Trigonal Ru2Co2Pt3Ge2Si2 from first principles

Ru2Co2Pt3Ge2Si2 was modelled from Ru2Ni5Ge2Si2 (P3m1; itself made from Ni7Ge4 by substitution) by replacing Ni by Co, then replacing 60% of the Co by Pt in an ordered pattern.

The geometry is from PBEsol (GPAW, 650 eV cutoff) under symmetry constraints. Single-point runs followed with MS2 (VASP). Values from the machine-learned potential MACE-MPA-0 follow a separate relaxation.

Computing times, on virtual CPUs of a shared Intel Xeon server
Method | k-points | One run
PBEsol (GPAW) | 10×10×3 | 4 min on 8 CPUs
MS2 (VASP) | 10×10×3 | not given
MACE-MPA-0 | n/a | under 1 s on 1 CPU
One run is the wall time to compute the 11-atom cell from scratch, at fixed geometry with those k-points, plus any analysis of its bands, orbitals and charges, which differs between methods.

The density of states is a broadened average over interpolated bands, and can be 20% or more from the value at the Fermi level itself. The spins were started parallel, and another order may lie lower.

data_Ru2Co2Pt3Ge2Si2
_symmetry_space_group_name_H-M 'P3m1'
_symmetry_Int_Tables_number 156
_cell_length_a 4.085
_cell_length_b 4.085
_cell_length_c 10.969
_cell_angle_alpha 90
_cell_angle_beta 90
_cell_angle_gamma 120
loop_
_atom_site_label
_atom_site_fract_x
_atom_site_fract_y
_atom_site_fract_z
Si1 0.6667 0.3333 0.2626
Si2 0.3333 0.6667 0.0067
Co1 0 0 0.8849
Pt1 0 0 0.1064
Co2 0 0 0.6499
Pt2 0.6667 0.3333 0.5125
Pt3 0.3333 0.6667 0.7896
Ge1 0.6667 0.3333 0.7353
Ge2 0.3333 0.6667 0.4632
Ru1 0 0 0.362
Ru2 0.3333 0.6667 0.227

At 0 K, MACE-MPA-0 finds a vibration that is very soft or unstable.

Formation energy (eV/atom): PBEsol gives −0.225, MACE-MPA-0 gives −0.218
Spin moment per atom (μB): PBEsol gives 0.19, MS2 gives 0.25
Volume per atom (Å³): PBEsol gives 14.41, MACE-MPA-0 gives 14.89
Density of states within 0.4 eV of E_F (states/eV per atom): PBEsol gives 0.79, MS2 gives 0.49

It has no band gap in PBEsol, and the states at the Fermi level are mainly Co d and Ru d.